Computed properties of Fe4Co3Pd (Im-3m)

This crystal was modelled from Fe4Co3Ni (Im-3m; itself made from CoFe by substitution) by replacing Ni by Pd.

The geometry is from PBEsol (our DFT code, 420 eV cutoff) under symmetry constraints. Single-point runs followed with LDA (VASP). Values from the machine-learned potential PET-OMat-S and r2SCAN+rVV10 (our DFT code) follow a separate relaxation.

Computing times, on virtual CPUs of a shared Intel Xeon (Granite Rapids) server
Method | k-points | One run
PBEsol (our DFT code) | 9×9×9 | 2.4 min on 1 CPU
LDA (VASP) | 9×9×9 | not given
r2SCAN+rVV10 (our DFT code) | 9×9×9 | 1.8 min on 2 CPUs
PET-OMat-S | n/a | under 1 s on 1 CPU
One run is the wall time to compute the 8-atom cell from scratch, at fixed geometry with those k-points, plus any analysis of its bands, orbitals and charges, which differs between methods.

The density of states is a broadened average over interpolated bands, and can be 20% or more from the value at the Fermi level itself. Bulk Fe4Co3Pd was computed with parallel spins. At its relaxed geometry under PBEsol, one antiparallel start ends about 140 meV per magnetic atom higher, and no other order was tried.

The crystal is cubic (Im-3m). Its primitive cell in POSCAR format:
Fe4Co3Pd
1.0
-2.8575 2.8575 2.8575
2.8575 -2.8575 2.8575
2.8575 2.8575 -2.8575
Fe Co Pd
4 3 1
Direct
0 0.5 0
0.5 0.5 0.5
0 0 0.5
0.5 0 0
0.5 0 0.5
0.5 0.5 0
0 0.5 0.5
0 0 0

Formation energy (eV/atom): PBEsol gives 0.076, PET-OMat-S gives 0.038
Spin moment per atom (μB): PBEsol gives 2.09, r2SCAN+rVV10 gives 2.28, LDA gives 2.04
Volume per atom (Å³): PBEsol gives 11.67, PET-OMat-S gives 12.23, r2SCAN+rVV10 gives 12.03
Bulk modulus (GPa): PBEsol gives 212, PET-OMat-S gives 170
Density of states at E_F (states/eV per atom): PBEsol gives 1.03, r2SCAN+rVV10 gives 0.69, LDA gives 1.22
Shear modulus (GPa): PBEsol gives 50, PET-OMat-S gives 35

It has no band gap in PBEsol, and the states at the Fermi level are mainly Fe d and Co d.

At 0 K, PBEsol finds it unstable, with imaginary vibration at the zone centre (down to 75i cm⁻¹). In PBEsol it is unstable against its elements.